Relaxed structures from a DFT study of As on F's site in CaF2 (Fm-3m)

They can include metastable forms and reference structures, such as a clean host or a free molecule. Learned potentials proposed many of the starting structures, and made any amorphous part.

A periodic cell (AsCa20F39, charge -2), relaxed in r2SCAN:
60
Lattice="-2.7192 5.4383 8.1575 8.1575 5.4383 2.7192 -8.1575 5.4383 -2.7192" pbc="T T T"
Ca -8.036 5.522 -2.563
As -6.344 7.208 -0.699
F -3.167 5.862 -0.534
Ca -2.656 2.635 -0.036
Ca -5.157 5.015 0.013
Ca -2.815 8.038 -0.002
F 1.788 4.699 0.712
F 1.444 9.438 1.332
F -4.14 9.474 1.274
F -1.386 9.512 1.323
F -1.283 4.145 1.363
F -1.354 6.846 1.355
F 1.353 6.937 1.439
F -3.904 3.874 1.494
F -4.195 6.725 1.633
F -7.946 7.847 2.385
Ca -5.687 8.202 2.467
Ca 2.722 5.37 2.586
Ca -2.828 10.792 2.64
Ca -2.721 5.5 2.711
Ca 0.026 8.229 2.705
Ca -0.393 2.8 2.945
F 1.209 4.395 3.913
F 4.003 6.736 3.986
F -1.313 6.867 4.021
F -4.127 9.389 3.995
F -1.365 9.548 3.962
F -6.758 9.599 4.026
F -4.204 12.097 3.984
F 6.662 6.797 4.122
F -9.465 9.576 4.148
F 1.416 9.589 4.099
F -1.678 12.148 4.062
F -1.53 4.291 4.196
F -3.963 6.664 4.204
F 1.319 6.937 4.178
Ca -0.029 10.993 5.335
Ca -2.726 8.134 5.354
Ca -5.397 10.795 5.45
Ca 0.001 5.503 5.481
Ca 2.725 8.105 5.477
Ca -2.649 13.674 5.518
F -1.416 9.583 6.499
F -6.728 9.195 6.646
F -3.983 12.333 6.633
F -1.367 6.854 6.724
F 1.391 9.597 6.661
F 4.068 9.4 6.836
F -4.028 9.458 6.758
F -1.383 12.213 6.842
F 1.54 12.163 6.804
F -4.014 6.782 6.856
F 1.368 6.834 6.965
Ca -0.042 8.37 7.907
Ca 0.043 13.503 8.03
Ca -2.811 10.946 8.084
Ca 2.818 10.812 8.174
F 1.563 9.333 9.361
F 1.42 12.09 9.477
F 4.187 9.544 9.585

A periodic cell (AsCa20F39), relaxed in r2SCAN:
60
Lattice="-2.7192 5.4383 8.1575 8.1575 5.4383 2.7192 -8.1575 5.4383 -2.7192" pbc="T T T"
Ca -8.104 5.414 -2.673
As -5.863 7.145 -0.471
Ca -2.614 2.622 -0.011
Ca -2.829 8.138 0.003
Ca -5.281 4.729 0.155
F 1.246 4.288 1.218
F -1.406 4.162 1.32
F 1.368 6.85 1.327
F -1.361 9.533 1.349
F -1.362 6.834 1.366
F -7.091 6.968 1.373
F 1.377 9.424 1.359
F -4.062 9.514 1.374
F -3.949 6.617 1.541
F -3.893 3.816 1.562
Ca -5.436 8.128 2.617
Ca -0.142 2.924 2.714
Ca 2.691 5.397 2.676
Ca -0.044 8.128 2.706
Ca -2.716 10.872 2.7
Ca -2.682 5.427 2.834
F 4.107 6.721 4.034
F 1.379 6.819 4.038
F -6.796 9.506 4.048
F -4.091 9.508 4.045
F -1.38 9.524 4.038
F 1.295 4.184 4.088
F -4.085 6.821 4.129
F -1.345 6.813 4.131
F 6.916 6.826 4.088
F -9.515 9.54 4.102
F -4.107 12.21 4.083
F -1.489 12.289 4.057
F -1.4 4.11 4.173
F 1.283 9.439 4.179
Ca -2.739 8.175 5.423
Ca -5.442 10.852 5.376
Ca -0.072 10.929 5.383
Ca -0.009 5.467 5.478
Ca 2.722 8.072 5.502
Ca -2.782 13.612 5.477
F -6.773 12.406 6.484
F 1.321 6.81 6.723
F -6.668 9.426 6.742
F -1.416 9.615 6.69
F 1.384 9.593 6.731
F 1.358 12.231 6.741
F -4.028 6.755 6.813
F -4.071 9.507 6.777
F -4.164 12.244 6.78
F -1.389 12.281 6.767
F -1.376 6.861 6.876
F 4.053 9.511 6.859
Ca -0.03 8.385 7.989
Ca -2.793 10.975 8.104
Ca 0.021 13.558 8.092
Ca 2.734 10.903 8.154
F 1.374 9.614 9.452
F 1.375 12.262 9.497
F 4.071 9.517 9.573

A periodic cell (AsCa20F39, charge +2), relaxed in r2SCAN:
60
Lattice="-2.7192 5.4383 8.1575 8.1575 5.4383 2.7192 -8.1575 5.4383 -2.7192" pbc="T T T"
F -6.845 6.73 -1.194
Ca -2.642 2.79 -0.024
Ca -0.026 10.851 0.003
Ca -5.449 5.332 0.111
Ca -2.65 8.216 0.153
F -3.993 4.083 1.367
F -1.188 4.101 1.362
F -3.997 6.723 1.357
F 1.381 6.659 1.356
F -6.91 6.83 1.409
F -1.32 6.837 1.385
F 4.115 6.923 1.378
F -1.346 9.543 1.431
F 1.367 9.476 1.395
F -4.103 9.64 1.421
F 4.083 4.179 1.529
As 2.57 2.876 2.073
Ca -2.683 5.457 2.742
Ca -5.426 8.125 2.661
Ca -0.283 2.627 2.833
Ca 2.826 5.765 2.84
Ca 0.008 8.177 2.762
Ca -2.727 10.877 2.777
F 1.281 4.172 3.689
F -6.812 9.489 3.93
F -4.087 6.819 4.044
F -1.429 4.047 4.117
F -1.346 6.8 4.075
F 6.784 6.786 4.079
F 1.387 6.888 4.104
F 4.174 6.918 4.142
F -9.539 9.535 4.09
F -4.104 9.503 4.056
F -1.348 9.516 4.133
F 1.371 9.541 4.147
F -4.094 12.257 4.114
F -1.47 12.215 4.166
Ca -0.021 5.383 5.347
Ca -5.441 10.844 5.343
Ca -2.778 8.167 5.388
Ca 2.814 8.218 5.462
Ca -0.037 10.946 5.47
Ca -2.814 13.629 5.505
F -7.07 12.534 6.566
F -1.422 6.731 6.712
F 1.417 6.717 6.65
F -4.064 6.83 6.801
F -4.094 9.565 6.754
F -1.438 9.592 6.82
F 1.418 9.596 6.782
F 4.084 9.569 6.833
F -6.807 9.668 6.771
F -4.27 12.262 6.826
F -1.429 12.296 6.821
F 1.348 12.263 6.818
Ca 0.008 8.129 7.523
Ca -2.81 10.981 8.089
Ca -0.006 13.635 8.131
Ca 2.747 10.961 8.157
F 4.02 9.545 9.575

A periodic cell (AsCa20F39, charge +4), relaxed in r2SCAN:
60
Lattice="-2.7192 5.4383 8.1575 8.1575 5.4383 2.7192 -8.1575 5.4383 -2.7192" pbc="T T T"
F -4.998 6.755 -1.375
Ca -2.584 2.7 -0.073
As -5.567 8.036 -0.097
Ca -5.348 4.921 0.06
Ca -2.538 8.292 0.146
F -6.839 6.742 0.443
F -4.261 6.763 1.213
F 1.327 3.097 1.337
F -1.319 4.19 1.33
F 1.368 9.474 1.348
F 3.84 3.914 1.381
F -3.932 3.993 1.414
F 1.346 6.619 1.382
F -1.409 6.86 1.414
F -4.071 9.565 1.394
F -1.29 9.557 1.426
Ca -0.487 2.816 2.792
Ca -2.719 5.488 2.768
Ca 2.842 5.707 2.802
Ca 0.003 8.118 2.794
Ca -2.638 10.889 2.776
Ca -5.349 8.278 2.93
F 1.341 3.902 3.869
F 6.934 6.795 4.047
F -4.057 6.854 4.037
F -6.799 9.544 4.026
F -1.332 6.809 4.147
F 4.224 6.841 4.088
F -9.553 9.51 4.09
F -4.007 9.546 4.104
F -1.326 9.51 4.127
F -4.016 12.223 4.108
F -1.45 4.166 4.173
F 1.424 6.761 4.154
F 1.367 9.479 4.16
F -1.351 12.25 4.165
Ca -5.376 10.822 5.375
Ca -0.037 5.45 5.488
Ca 2.838 8.136 5.504
Ca -2.689 8.167 5.463
Ca -0.08 10.871 5.463
Ca -2.81 13.629 5.491
F 1.34 12.289 6.579
F -4.039 6.782 6.742
F -6.723 9.47 6.729
F 1.436 9.621 6.739
F 1.449 6.784 6.828
F -4.049 9.543 6.766
F 4.091 9.553 6.818
F -4.354 12.283 6.833
F -1.466 12.263 6.808
F -1.343 6.79 6.904
F -1.387 9.607 6.862
Ca 0.096 8.245 7.706
Ca 2.762 10.942 8.076
Ca -2.853 10.985 8.084
Ca -0.031 13.561 8.076
F 1.386 12.221 9.444
F 3.971 9.561 9.541
Ca 5.408 10.823 10.816

A periodic cell (AsCa20F39, charge -1, atomic moments summing to 0.5 μB), relaxed in r2SCAN:
60
Lattice="-2.7192 5.4383 8.1575 8.1575 5.4383 2.7192 -8.1575 5.4383 -2.7192" pbc="T T T"
F -3.54 6.329 -0.988
As -6.576 6.918 -0.956
Ca -2.64 2.63 -0.028
Ca -5.092 5.084 0.043
Ca -2.727 8.128 0.002
F 1.439 4.264 1.179
F -1.383 6.826 1.347
F -4.109 9.449 1.313
F 1.45 9.439 1.35
F -1.355 9.508 1.333
F -1.352 4.16 1.362
F 4.128 6.686 1.399
F 1.363 6.842 1.365
F -3.892 3.883 1.477
F -4.21 6.675 1.513
F -7.549 7.552 2.102
Ca 2.723 5.415 2.653
Ca -5.51 8.173 2.68
Ca 0.038 8.214 2.694
Ca -2.775 10.834 2.667
Ca -2.721 5.498 2.752
Ca -0.303 2.873 2.905
F 1.295 4.316 3.977
F -1.334 6.864 4.008
F -4.075 9.481 4.028
F -1.333 9.545 4.016
F -6.774 9.571 4.047
F -1.602 12.218 4.043
F 3.989 6.726 4.074
F -4.047 6.804 4.113
F 6.629 6.762 4.079
F 1.331 6.927 4.12
F -9.496 9.539 4.107
F 1.448 9.613 4.096
F -4.134 12.215 4.065
F -1.488 4.248 4.214
Ca -2.711 8.176 5.379
Ca -5.366 10.825 5.408
Ca -0.016 10.953 5.357
Ca 0.023 5.505 5.465
Ca 2.735 8.135 5.467
Ca -2.711 13.621 5.474
F -1.354 6.864 6.65
F -6.677 9.267 6.704
F -1.391 9.608 6.651
F 1.392 9.603 6.691
F -4.026 6.779 6.777
F -4.035 9.494 6.793
F 4.07 9.503 6.817
F -1.31 12.238 6.8
F -3.927 12.265 6.751
F 1.384 6.838 6.888
F 1.481 12.212 6.936
Ca -0.009 8.331 7.935
Ca -2.728 10.921 8.135
Ca 0.029 13.556 8.092
Ca -2.712 5.439 8.15
Ca 2.768 10.846 8.172
F 1.424 9.393 9.429
F 4.089 9.502 9.539

A periodic cell (AsCa20F39, charge +1, atomic moments summing to 0.6 μB), relaxed in r2SCAN:
60
Lattice="-2.7192 5.4383 8.1575 8.1575 5.4383 2.7192 -8.1575 5.4383 -2.7192" pbc="T T T"
As -5.786 7.386 -0.329
Ca -2.625 2.609 -0.029
Ca -2.75 8.184 0.017
Ca -5.265 4.816 0.113
F 1.243 4.136 1.232
F -1.431 4.164 1.33
F 1.345 6.808 1.342
F -6.988 6.969 1.348
F -1.343 9.53 1.348
F 1.386 9.488 1.347
F -4.1 6.508 1.388
F -1.413 6.834 1.386
F -4.04 9.5 1.401
F -3.932 3.81 1.491
Ca 2.701 5.393 2.689
Ca -0.032 8.124 2.718
Ca -5.435 8.195 2.706
Ca -2.7 10.872 2.711
Ca -0.253 2.938 2.768
Ca -2.73 5.448 2.792
F 4.129 6.702 4.035
F -1.361 9.53 4.042
F 1.264 4.163 4.082
F -4.085 6.845 4.063
F -1.353 6.817 4.141
F 1.381 6.807 4.064
F 6.968 6.825 4.074
F -9.518 9.523 4.09
F -6.799 9.526 4.063
F -4.075 9.524 4.072
F 1.319 9.466 4.128
F -4.083 12.211 4.087
F -1.438 12.3 4.058
F -1.451 4.154 4.176
Ca -2.73 8.178 5.426
Ca -5.417 10.848 5.399
Ca -0.057 10.927 5.384
Ca -0.012 5.475 5.486
Ca 2.741 8.067 5.477
Ca -2.783 13.607 5.471
F -6.681 9.414 6.736
F -1.392 9.603 6.699
F 1.395 9.602 6.686
F 1.351 12.249 6.731
F -6.835 12.321 6.655
F -4.035 6.751 6.769
F 1.346 6.821 6.79
F -4.062 9.502 6.794
F 4.044 9.512 6.828
F -4.168 12.244 6.8
F -1.4 12.261 6.77
F -1.365 6.849 6.937
Ca 0.032 8.372 7.914
Ca -2.783 10.942 8.125
Ca 2.726 10.911 8.12
Ca 0.003 13.548 8.099
Ca -2.716 16.256 8.141
F 1.366 9.566 9.419
F 4.053 9.515 9.541
F 1.356 12.23 9.492

A periodic cell (AsCa20F39, charge +3, atomic moments summing to 0.6 μB), relaxed in r2SCAN:
60
Lattice="-2.7192 5.4383 8.1575 8.1575 5.4383 2.7192 -8.1575 5.4383 -2.7192" pbc="T T T"
F -6.842 6.741 -1.407
F -4.263 7.069 -1.277
As -5.632 8.356 -0.183
Ca -2.636 2.801 -0.063
Ca -5.421 5.262 -0.008
Ca -2.595 8.15 0.139
F -6.746 7.059 1.197
F -3.992 4.109 1.329
F -1.182 4.104 1.311
F 1.365 6.686 1.337
F -4.141 9.65 1.316
F 3.556 4.212 1.401
F -4.063 6.782 1.386
F -1.326 6.806 1.391
F 1.361 9.441 1.366
F -1.362 9.525 1.433
Ca -0.363 2.594 2.72
Ca -2.682 5.442 2.737
Ca 2.843 5.941 2.826
Ca -0.012 8.185 2.771
Ca -2.72 10.878 2.767
Ca -5.337 8.103 2.863
F 1.365 4.231 3.544
F -6.808 9.491 3.89
F 6.738 6.741 4.021
F -1.364 4.039 4.087
F -4.038 6.79 4.106
F -1.347 6.791 4.063
F -9.572 9.527 4.062
F -4.053 9.507 4.058
F 1.373 9.631 4.141
F -1.395 12.175 4.147
F -4.074 12.257 4.093
F 1.365 6.921 4.157
F 4.195 6.973 4.169
F -1.346 9.507 4.165
Ca -0.044 5.431 5.385
Ca -2.718 8.152 5.442
Ca -5.402 10.854 5.351
Ca 2.781 8.245 5.493
Ca -0.05 10.863 5.508
Ca -2.79 13.621 5.467
F -1.391 6.738 6.722
F -6.791 9.616 6.696
F -4.062 9.568 6.737
F 1.357 12.22 6.736
F 1.401 6.723 6.756
F -4.061 6.811 6.793
F 4.098 9.571 6.822
F -4.216 12.271 6.794
F -1.406 12.273 6.783
F 1.376 9.516 6.857
F -1.388 9.537 6.973
Ca 0.004 8.03 7.808
Ca 2.739 10.943 8.136
Ca -2.805 11.001 8.063
Ca -0.02 13.625 8.076
Ca -2.771 16.265 8.125
F 3.892 9.527 9.549
F 1.42 12.364 9.465

A periodic cell (AsCa20F39, charge +6), relaxed in r2SCAN:
60
Lattice="-2.7192 5.4383 8.1575 8.1575 5.4383 2.7192 -8.1575 5.4383 -2.7192" pbc="T T T"
F -4.151 4.09 -1.359
F -6.799 5.069 -1.364
As -6.799 6.804 -1.364
F -5.051 6.808 -1.338
Ca -2.645 2.748 -0.145
Ca -0.158 5.588 -0.053
Ca -2.794 8.186 0.137
Ca -5.079 5.05 0.369
F -6.824 6.799 0.384
F -0.39 1.369 1.329
F 1.358 3.1 1.355
F -1.216 4.114 1.366
F 3.935 4.113 1.352
F -4.177 6.774 1.357
F 1.36 6.8 1.357
F -1.288 9.527 1.352
F -4.078 9.556 1.372
F -3.759 3.901 1.527
F -1.434 6.834 1.48
Ca -5.375 8.262 2.729
Ca 2.878 5.59 2.769
Ca -2.732 10.778 2.78
Ca -2.721 5.538 2.876
Ca -0.051 8.01 2.875
Ca -0.373 3.115 3.079
F 1.364 9.491 3.929
F 1.356 4.075 4.006
F 4.439 6.768 4.01
F -1.361 12.267 3.979
F -4.079 6.891 4.074
F -6.783 9.483 4.075
F -4.079 9.52 4.076
F -1.376 9.482 4.074
F -4.08 12.147 4.075
F 1.484 6.768 4.15
F -9.522 9.488 4.222
F -1.533 4.262 4.4
F -1.294 6.833 4.434
Ca 2.88 8.062 5.436
Ca -2.784 8.26 5.421
Ca -5.425 10.777 5.372
Ca -0.141 10.852 5.359
Ca -2.882 13.498 5.434
Ca 0.141 5.417 5.511
F 1.293 12.271 6.434
F 1.533 9.701 6.472
F -1.484 12.205 6.721
F -3.983 6.772 6.793
F 4.078 9.518 6.795
F -4.077 9.556 6.78
F 1.362 6.829 6.893
F -1.354 9.511 6.865
F -4.436 12.206 6.862
F -1.335 6.798 7.764
Ca 0.376 8.554 7.794
Ca 2.721 10.978 7.993
Ca 0.053 13.448 7.996
F 3.757 9.339 9.34
F 1.432 12.271 9.39
Ca 5.076 10.488 10.499

A periodic cell (AsCa20F39, charge +5, atomic moments summing to 0.9 μB), relaxed in r2SCAN:
60
Lattice="-2.7192 5.4383 8.1575 8.1575 5.4383 2.7192 -8.1575 5.4383 -2.7192" pbc="T T T"
F -5.01 6.769 -1.35
Ca -2.6 2.713 -0.091
As -5.572 8.012 -0.113
Ca -5.379 4.871 0.033
Ca -2.48 8.299 0.15
F -6.805 6.756 0.436
F -4.381 6.932 1.073
F -1.298 4.173 1.323
F -4.123 9.518 1.335
F 1.335 9.461 1.341
F 1.346 3.065 1.356
F -3.921 4.073 1.417
F 1.331 6.629 1.397
F -1.442 6.846 1.437
F -1.295 9.566 1.449
F 3.728 3.779 1.534
Ca -0.502 2.767 2.768
Ca -2.639 5.449 2.811
Ca 2.846 5.774 2.811
Ca -0.008 8.114 2.814
Ca -2.652 10.886 2.778
Ca -5.348 8.297 2.966
F 1.5 3.776 3.743
F 6.908 6.778 4.02
F -4.016 6.858 3.959
F -6.815 9.56 4.001
F 4.229 6.878 4.1
F -9.572 9.514 4.098
F -1.326 9.512 4.134
F -4.003 9.563 4.103
F -4.011 12.232 4.11
F -1.347 4.146 4.189
F 1.411 6.73 4.187
F -1.328 6.81 4.181
F 1.365 9.473 4.189
F -1.347 12.226 4.162
Ca -5.368 10.832 5.379
Ca -0.065 5.489 5.55
Ca -2.691 8.189 5.457
Ca 2.849 8.155 5.515
Ca -0.085 10.864 5.488
Ca -2.793 13.617 5.505
F 1.353 12.296 6.568
F -4.034 6.81 6.718
F -6.736 9.46 6.703
F -4.054 9.555 6.766
F 1.459 9.632 6.807
F 4.146 9.554 6.819
F -4.35 12.292 6.834
F -1.456 12.259 6.81
F -1.372 6.793 6.934
F 1.454 6.795 6.853
F -1.399 9.607 6.88
Ca 0.078 8.239 7.688
Ca 2.821 11 8.026
Ca -2.856 11.003 8.083
Ca -0.045 13.554 8.073
F 1.393 12.178 9.416
F 3.92 9.579 9.514
Ca 5.373 10.808 10.799

A periodic cell (AsCa20F39, charge +4), relaxed in r2SCAN:
60
Lattice="-2.7192 5.4383 8.1575 8.1575 5.4383 2.7192 -8.1575 5.4383 -2.7192" pbc="T T T"
F -6.491 6.5 -2.146
F -5.928 8.086 -0.488
As -5.521 6.289 -0.288
Ca -2.367 2.712 0.039
Ca -2.687 8.299 -0.037
Ca -0.1 10.679 0.025
F -4.311 6.824 1.077
F -6.863 6.735 1.217
F 1.142 9.07 1.219
F -3.92 4.027 1.308
F -1.059 4.127 1.325
F 1.479 6.405 1.283
F -1.511 6.836 1.367
F -4.07 9.515 1.366
F -1.469 9.553 1.415
Ca -2.76 5.446 2.709
Ca -5.48 8.253 2.684
Ca 2.756 8.513 2.652
Ca -2.769 10.961 2.735
Ca 2.81 5.365 2.779
Ca -0.303 8.157 2.797
Ca -0.157 2.767 2.868
F -4.09 6.908 3.919
F 1.442 6.924 3.927
F -6.819 9.591 3.941
F -1.432 4.162 4.041
F 1.298 4.157 3.985
F 4.083 6.913 3.984
F -4.164 9.614 4.014
F -9.551 9.704 3.97
F 6.974 6.778 4.123
F 1.298 9.463 4.056
F -1.453 9.597 4.119
F -4.161 12.299 4.053
F -1.436 12.294 4.098
F -1.422 6.859 4.314
Ca 0.032 5.453 5.327
Ca -2.879 8.326 5.341
Ca -5.507 10.907 5.349
Ca -0.06 10.891 5.395
Ca -2.804 13.68 5.394
Ca 2.692 8.246 5.608
F -7.01 9.694 6.615
F 1.173 6.894 6.736
F -4.193 9.609 6.741
F -4.203 12.344 6.735
F -1.441 12.281 6.702
F 1.34 12.289 6.662
F -3.833 6.82 6.773
F 4.034 9.628 6.784
F 1.35 9.667 6.756
F -6.802 12.323 6.785
F -1.477 9.419 6.936
Ca -0.032 13.643 7.827
Ca -2.853 11.057 8.01
Ca 0.131 8.369 8.065
Ca 2.744 11.044 8.099
F 1.358 9.691 9.439
F 4.002 9.583 9.467
F 1.402 12.52 9.527

A periodic cell (AsCa20F39, charge +2), relaxed in r2SCAN:
60
Lattice="-2.7192 5.4383 8.1575 8.1575 5.4383 2.7192 -8.1575 5.4383 -2.7192" pbc="T T T"
F -4.241 6.773 -1.347
Ca -2.678 2.695 -0.048
Ca -2.753 8.121 -0.031
Ca -5.152 5.295 0.11
F -1.353 9.432 1.243
F -1.357 4.129 1.296
F 1.442 4.184 1.317
F 1.355 6.947 1.311
F -4.101 9.467 1.32
F 1.385 9.891 1.328
F -3.933 4.005 1.408
F -6.755 6.684 1.365
F -4.065 6.791 1.388
F -1.347 6.79 1.387
As 0.148 11.505 2.527
Ca 2.788 5.526 2.695
Ca -0.013 8.194 2.745
Ca -2.816 10.719 2.679
Ca 0.034 3.364 2.776
Ca -2.714 5.517 2.766
Ca -5.425 8.164 2.759
F -1.12 12.481 3.765
F 6.778 6.58 3.983
F -9.507 9.447 4.036
F -4.081 6.811 4.091
F 1.379 6.811 4.059
F 4.146 6.774 4.062
F -6.807 9.539 4.1
F -4.117 9.483 4.091
F 1.48 9.472 4.073
F -3.954 12.17 4.056
F 1.451 4.189 4.178
F -1.39 4.252 4.173
F -1.327 6.868 4.166
F -1.446 9.535 4.159
Ca 2.795 8.11 5.435
Ca -5.425 10.863 5.433
Ca -2.736 13.59 5.373
Ca 0.047 5.54 5.526
Ca -2.73 8.166 5.479
Ca 0.022 10.762 5.505
F -1.373 12.206 6.636
F 1.335 12.229 6.749
F -4.084 6.767 6.754
F 1.436 6.838 6.829
F -6.758 9.469 6.793
F -4.059 9.528 6.799
F -1.342 9.495 6.835
F 1.395 9.496 6.771
F 4.093 9.513 6.758
F -4.13 12.24 6.773
F -1.34 6.78 7.005
Ca 0.084 8.232 8.127
Ca 2.699 10.878 8.096
Ca -2.718 10.96 8.095
Ca 0.029 13.592 8.105
F 4.016 9.43 9.381
F 1.382 9.535 9.509
F 1.38 12.25 9.469
Ca 5.341 10.708 10.572

A periodic cell (AsCa20F39), relaxed in r2SCAN:
60
Lattice="-2.7192 5.4383 8.1575 8.1575 5.4383 2.7192 -8.1575 5.4383 -2.7192" pbc="T T T"
As -6.88 6.826 -1.317
Ca -2.688 2.663 -0.023
Ca -5.226 5.201 0.012
Ca -2.754 8.104 0.022
Ca -0.258 10.631 -0.042
F -6.819 6.848 1.015
F 1.354 6.816 1.346
F -4.118 9.509 1.347
F -3.986 3.996 1.424
F -1.419 4.118 1.356
F 4.119 4.166 1.393
F 1.349 4.328 1.4
F -4.123 6.753 1.384
F -1.374 6.758 1.423
F 1.401 9.3 1.384
F -1.427 9.371 1.401
Ca 2.704 5.501 2.738
Ca 0.005 8.145 2.742
Ca -5.441 8.204 2.678
Ca -2.763 10.866 2.703
Ca -0.152 3.084 2.839
Ca -2.754 5.495 2.761
F 6.457 6.564 3.881
F -1.378 12.353 4.005
F 1.294 6.819 4.127
F 3.949 6.815 4.09
F -4.088 6.858 4.057
F -9.577 9.507 4.09
F -4.085 9.512 4.081
F 1.401 9.534 4.085
F -6.806 9.554 4.099
F -1.37 9.567 4.073
F -4.084 12.231 4.084
F -1.458 4.25 4.211
F 1.309 4.163 4.178
F -1.372 6.858 4.234
Ca 0 10.932 5.315
Ca 2.723 8.161 5.446
Ca -5.401 10.874 5.442
Ca -2.755 13.582 5.433
Ca -2.721 8.208 5.483
Ca -0.02 5.516 5.591
F 1.356 12.288 6.647
F -4.039 6.755 6.703
F 1.418 9.652 6.716
F -1.324 12.236 6.732
F 1.367 6.886 6.829
F -6.704 9.434 6.756
F -4.041 9.515 6.816
F -1.292 9.546 6.759
F 4.067 9.535 6.792
F -6.57 12.192 6.809
F -3.991 12.225 6.82
F -1.375 6.812 7.193
Ca 0.19 8.402 8.132
Ca 2.726 10.935 8.105
Ca -0.01 13.581 8.13
Ca -2.696 10.904 8.154
F 3.957 9.415 9.429
F 1.365 12.239 9.458

A periodic cell (AsCa20F39), relaxed in r2SCAN:
60
Lattice="-2.7192 5.4383 8.1575 8.1575 5.4383 2.7192 -8.1575 5.4383 -2.7192" pbc="T T T"
As -6.798 6.818 -1.197
Ca -2.691 2.649 -0.035
Ca -5.183 5.161 0.019
Ca -2.748 8.103 0.017
Ca -0.17 10.674 -0.02
F -6.81 6.809 0.98
F -1.427 4.174 1.325
F 1.336 4.309 1.345
F -4.116 9.494 1.341
F -3.965 3.956 1.445
F -4.12 6.731 1.399
F -1.376 6.801 1.414
F 1.356 6.801 1.356
F 1.394 9.273 1.35
F -1.422 9.446 1.381
Ca 2.681 5.451 2.719
Ca 0.012 8.143 2.738
Ca -5.443 8.195 2.67
Ca -2.754 10.864 2.711
Ca -0.237 3.007 2.775
Ca -2.748 5.505 2.772
F 1.272 4.105 4.133
F -4.086 6.846 4.087
F 1.308 6.793 4.122
F 3.966 6.769 4.056
F 6.53 6.762 4.059
F -9.557 9.5 4.086
F -6.793 9.541 4.08
F -4.068 9.493 4.068
F 1.424 9.509 4.078
F -1.355 9.55 4.062
F -4.071 12.226 4.073
F -1.373 12.324 4.064
F -1.464 4.227 4.188
F -1.364 6.845 4.207
Ca 0.007 10.909 5.32
Ca 2.733 8.129 5.444
Ca -5.379 10.85 5.428
Ca -2.742 13.585 5.446
Ca -2.701 8.177 5.489
Ca -0.018 5.495 5.565
F 1.371 12.263 6.627
F -6.7 9.399 6.743
F -1.292 9.547 6.738
F 1.419 9.619 6.718
F -1.312 12.227 6.748
F -4.052 6.736 6.764
F 1.381 6.86 6.832
F -4.032 9.493 6.805
F 4.066 9.523 6.802
F -6.515 12.127 6.836
F -3.975 12.228 6.802
F -1.355 6.808 7.121
Ca 0.152 8.37 8.107
Ca -2.696 10.913 8.138
Ca 2.73 10.91 8.11
Ca 0.002 13.552 8.113
F 3.992 9.437 9.467
F 1.398 9.557 9.526
F 1.364 12.203 9.451

A periodic cell (AsCa20F39, charge -1, atomic moments summing to 0.6 μB), relaxed in r2SCAN:
60
Lattice="-2.7192 5.4383 8.1575 8.1575 5.4383 2.7192 -8.1575 5.4383 -2.7192" pbc="T T T"
As -6.702 6.776 -1.519
F -4.031 4.156 -1.295
Ca -2.713 2.719 0.017
Ca -2.705 8.142 0.026
Ca -5.409 5.295 0.198
F 1.435 4.166 1.339
F -4.042 6.748 1.341
F -1.348 6.778 1.287
F 1.348 6.782 1.348
F -1.388 9.507 1.327
F -4.019 3.99 1.443
F -1.341 4.107 1.379
F 4.161 4.253 1.403
F 4.038 6.869 1.414
F 1.388 9.392 1.394
F -4.099 9.471 1.367
F -6.775 6.723 1.591
Ca -2.687 5.438 2.725
Ca 2.688 5.436 2.727
Ca -5.449 8.15 2.724
Ca -0.004 8.14 2.671
Ca -2.752 10.836 2.715
Ca -0.116 2.731 2.803
F -1.343 6.83 3.918
F -4.059 6.791 4.046
F 1.325 6.759 4.045
F -1.373 9.516 4.044
F 1.333 4.037 4.093
F -1.408 4.092 4.126
F 3.984 6.737 4.093
F -9.531 9.334 4.085
F 1.336 9.412 4.111
F -6.796 9.543 4.093
F -4.092 9.49 4.076
F -4.102 12.199 4.07
F -1.388 12.2 4.126
F 6.531 6.858 4.188
Ca -0.002 5.407 5.422
Ca -2.717 8.136 5.402
Ca 2.737 8.1 5.43
Ca -5.413 10.85 5.437
Ca -0.018 10.841 5.429
Ca -2.729 13.524 5.434
F -1.739 6.398 6.317
F -6.373 12.498 6.544
F 1.3 6.844 6.69
F -1.276 9.394 6.739
F 1.507 9.651 6.694
F -4.201 6.783 6.817
F -4.044 9.462 6.79
F 4.108 9.494 6.789
F -3.909 12.127 6.787
F -1.274 12.134 6.824
F 1.4 12.297 6.897
Ca 0.312 8.384 8.095
Ca 2.755 10.932 8.13
Ca -2.661 10.803 8.157
Ca 0.013 13.599 8.191
F 4 9.386 9.41
Ca 5.298 10.715 10.683

A periodic cell (AsCa20F39, charge -2), relaxed in r2SCAN:
60
Lattice="-2.7192 5.4383 8.1575 8.1575 5.4383 2.7192 -8.1575 5.4383 -2.7192" pbc="T T T"
Ca -8.043 5.509 -2.534
As -6.621 7.109 -0.555
Ca -2.656 2.613 -0.051
Ca -5.099 5.098 -0.065
Ca -2.725 8.089 -0.017
F 1.768 4.527 0.861
F -1.345 6.815 1.343
F 1.527 9.392 1.324
F -4.145 9.464 1.294
F -1.355 9.499 1.333
F -3.893 3.918 1.442
F -1.339 4.164 1.363
F -4.076 6.702 1.445
F 1.363 6.894 1.386
Ca -5.755 8.138 2.317
F -8.056 7.919 2.458
Ca 2.714 5.419 2.613
Ca -2.722 5.522 2.745
Ca 0.077 8.217 2.697
Ca -2.811 10.768 2.661
Ca -0.587 2.821 3.001
F 1.177 4.39 3.888
F 4.004 6.743 3.994
F -1.287 6.87 4.036
F -4.044 9.398 4.015
F -1.313 9.514 3.981
F -6.7 9.557 3.982
F -4.172 12.16 3.994
F 6.584 6.786 4.128
F 1.356 6.917 4.117
F 1.493 9.578 4.103
F -1.71 12.084 4.133
F -3.976 6.706 4.163
F -9.474 9.567 4.187
F -1.607 4.337 4.284
Ca -0.009 10.957 5.329
Ca -2.681 8.127 5.395
Ca -5.328 10.783 5.351
Ca 0.006 5.48 5.481
Ca 2.721 8.128 5.458
Ca -2.652 13.618 5.573
F -6.629 9.287 6.641
F -1.347 9.517 6.576
F 1.377 9.527 6.744
F 1.563 12.118 6.713
F -3.953 12.215 6.749
F -4.009 6.751 6.842
F -1.343 6.818 6.797
F 1.369 6.789 6.841
F 4.064 9.412 6.823
F -4.02 9.469 6.797
F -6.429 11.95 6.854
F -1.343 12.166 6.873
Ca 0.098 13.515 7.98
Ca 0.045 8.209 8.114
Ca 2.809 10.812 8.146
Ca -2.697 10.873 8.129
F 1.413 12.147 9.436
F 1.545 9.427 9.471
F 4.163 9.498 9.576
